Crystal record: GeSc2Te4 (I-4m2)

GeSc2Te4 was modelled from GeBi2Te4 (I-4m2; itself made from GeSb2Te4 by substitution) by replacing Bi by Sc.

How was it computed?
Structure relaxed by PBE in the program GPAW. Relaxed separately: the machine-learned potential PET-MAD-S 1.6.

Computing times, on virtual CPUs of a shared server
Method | k-points | One run
PBE (GPAW) | 8×8×8 | 11 min on 2 CPUs
PET-MAD-S 1.6 | n/a | under 1 s on 1 CPU
One run is the wall time to compute the 7-atom cell from scratch, at fixed geometry with those k-points, plus any analysis of its bands, orbitals and charges, which differs between methods.

Spin-orbit coupling is left out of the properties listed below, though the crystal holds Te.

Where are the atoms?
data_GeSc2Te4
_symmetry_space_group_name_H-M 'I-4m2'
_symmetry_Int_Tables_number 119
_cell_length_a 5.91
_cell_length_b 5.91
_cell_length_c 11.715
_cell_angle_alpha 90
_cell_angle_beta 90
_cell_angle_gamma 90
loop_
_atom_site_label
_atom_site_fract_x
_atom_site_fract_y
_atom_site_fract_z
Ge1 0 0 0
Te1 0.5 0 0.0005
Te2 0 0 0.2539
Sc1 0 0 0.5
Sc2 0.5 0 0.25

Sc has 6 Te at 2.88 to 2.96 Å; Ge has 6 Te at 2.96 to 2.97 Å.

What is known of its stability?
At 0 K, local-orbital LDA in the program CP2K finds it unstable, with imaginary vibration at the zone centre (down to 29i cm⁻¹).

What does the calculation predict?
Band gap (eV): PBE gives 0.24
Formation energy (eV/atom): PBE gives −0.814, PET-MAD-S 1.6 gives −0.952
Volume per atom (Å³): PBE gives 29.23, PET-MAD-S 1.6 gives 29.53
Highest TO phonon at Γ (cm⁻¹): PET-MAD-S 1.6 gives 219

The PBE gap is so narrow that the bands may be crossed or inverted.